Relaxed structures: Zr2Co2Al

One point defect at a time was put into Zr2Co2Al: Co-on-Al antisite; Al-on-Zr antisite; O interstitial. The perfect cell has 30 atoms. Its lattice was held, and the atoms relaxed.

Zr2Co2Al (P4/mbm), relaxed in PBEsol:
{"group": "P4/mbm", "cell": {"a": 6.857, "c": 3.315}, "sites": [["Al", "2b", 0, 0, 0.5], ["Co", "4h", 0.128, 0.372, 0.5], ["Zr", "4g", 0.1746, 0.6746, 0]]}

A neutral Co-on-Al antisite in Zr2Co2Al (P4/mbm), 30-atom cell, spin-polarized, relaxed in r2SCAN:
{"group": "P4/m", "cell": {"a": 6.926, "c": 9.946}, "sites": [["Al", "1c", 0.5, 0.5, 0], ["Al", "2g", 0, 0, 0.3362], ["Al", "2h", 0.5, 0.5, 0.33], ["Co", "1a", 0, 0, 0], ["Co", "4j", 0.1257, 0.3864, 0], ["Co", "8l", 0.1215, 0.3812, 0.3324], ["Zr", "4k", 0.1782, 0.6794, 0.5], ["Zr", "8l", 0.1726, 0.6885, 0.1648]]}

A neutral Co-on-Al antisite in Zr2Co2Al (P4/mbm), 30-atom cell, spin-polarized, relaxed in PBEsol:
{"group": "P4/m", "cell": {"a": 6.857, "c": 9.944}, "sites": [["Al", "1c", 0.5, 0.5, 0], ["Al", "2g", 0, 0, 0.3412], ["Al", "2h", 0.5, 0.5, 0.328], ["Co", "1a", 0, 0, 0], ["Co", "4j", 0.14, 0.3787, 0], ["Co", "8l", 0.1363, 0.3752, 0.3297], ["Zr", "4k", 0.1692, 0.6753, 0.5], ["Zr", "8l", 0.1563, 0.6888, 0.1632]]}

A neutral Al-on-Zr antisite in Zr2Co2Al (P4/mbm), 30-atom cell, relaxed in r2SCAN:
{"group": "Amm2", "cell": {"a": 9.946, "b": 9.795, "c": 9.795}, "sites": [["Al", "2a", 0, 0, 0.6613], ["Al", "4e", 0.5, 0.2492, 0.2508], ["Al", "8f", 0.1649, 0.2489, 0.2497], ["Co", "2b", 0.5, 0, 0.1316], ["Co", "2b", 0.5, 0, 0.8703], ["Co", "4c", 0.1501, 0, 0.8598], ["Co", "4c", 0.1662, 0, 0.1274], ["Co", "4e", 0.5, 0.1268, 0.5037], ["Co", "8f", 0.1609, 0.1276, 0.5061], ["Zr", "2a", 0, 0, 0.3276], ["Zr", "4c", 0.3301, 0, 0.6767], ["Zr", "4c", 0.3309, 0, 0.3306], ["Zr", "4d", 0, 0.171, 0.996], ["Zr", "8f", 0.3323, 0.173, 0.999]]}

A neutral Al-on-Zr antisite in Zr2Co2Al (P4/mbm), 30-atom cell, relaxed in PBEsol:
{"group": "Amm2", "cell": {"a": 9.944, "b": 9.697, "c": 9.697}, "sites": [["Al", "2a", 0, 0, 0.6602], ["Al", "4e", 0.5, 0.2492, 0.2511], ["Al", "8f", 0.1653, 0.2488, 0.2499], ["Co", "2b", 0.5, 0, 0.1309], ["Co", "2b", 0.5, 0, 0.8716], ["Co", "4c", 0.1496, 0, 0.8606], ["Co", "4c", 0.1667, 0, 0.1269], ["Co", "4e", 0.5, 0.127, 0.5038], ["Co", "8f", 0.1623, 0.1275, 0.5053], ["Zr", "2a", 0, 0, 0.3267], ["Zr", "4c", 0.3302, 0, 0.6777], ["Zr", "4c", 0.3312, 0, 0.3303], ["Zr", "4d", 0, 0.1717, 0.9962], ["Zr", "8f", 0.3323, 0.1731, 0.9992]]}

A neutral O interstitial in Zr2Co2Al (P4/mbm), 30-atom cell, relaxed in r2SCAN:
31
Lattice="6.926 0 0 0 6.926 0 0 0 9.9459" pbc="T T T"
Zr 5.666 2.369 0.015
Zr 4.602 5.575 0.047
Zr 2.343 1.147 0.072
Zr 1.314 4.496 0.219
Co 4.503 0.802 1.608
Co 0.837 2.386 1.735
Co 2.568 6.031 1.716
Al 0.012 6.835 1.721
Al 3.519 3.363 1.767
Co 6.058 4.355 1.78
Zr 2.352 1.144 3.369
Zr 5.711 2.204 3.369
Zr 1.275 4.522 3.369
Zr 4.63 5.655 3.369
Co 0.837 2.387 5.003
Al 3.519 3.363 4.971
Co 6.058 4.356 4.957
Co 2.568 6.032 5.021
Al 0.012 6.836 5.016
Co 4.503 0.802 5.129
Zr 1.314 4.496 6.519
Zr 2.343 1.147 6.666
Zr 5.666 2.369 6.722
Zr 4.602 5.576 6.691
Al 6.907 0.148 8.342
Co 4.362 0.734 8.342
Co 0.865 2.462 8.341
Al 3.251 3.336 8.342
O 4.995 3.959 8.342
Co 6.663 4.76 8.342
Co 2.292 5.964 8.342

A neutral O interstitial in Zr2Co2Al (P4/mbm), 30-atom cell, relaxed in PBEsol:
31
Lattice="6.8565 0 0 0 6.8565 0 0 0 9.9438" pbc="T T T"
Zr 5.605 2.344 0.012
Zr 4.562 5.513 0.036
Zr 2.31 1.135 0.069
Zr 1.303 4.459 0.228
Co 4.44 0.792 1.605
Co 0.834 2.371 1.739
Co 2.552 5.972 1.717
Al 0.006 6.773 1.71
Al 3.483 3.327 1.769
Co 6.002 4.305 1.781
Zr 2.321 1.132 3.368
Zr 5.652 2.167 3.368
Zr 1.26 4.484 3.368
Zr 4.59 5.601 3.368
Co 0.833 2.37 4.997
Al 3.483 3.327 4.967
Co 6.003 4.304 4.955
Co 2.552 5.972 5.019
Al 0.006 6.772 5.026
Co 4.44 0.792 5.131
Zr 1.303 4.458 6.507
Zr 2.309 1.135 6.667
Zr 5.605 2.344 6.724
Zr 4.561 5.513 6.699
Al 6.834 0.159 8.34
Co 4.305 0.725 8.34
Co 0.851 2.449 8.341
Al 3.203 3.305 8.34
O 4.968 3.907 8.34
Co 6.618 4.717 8.339
Co 2.287 5.89 8.339
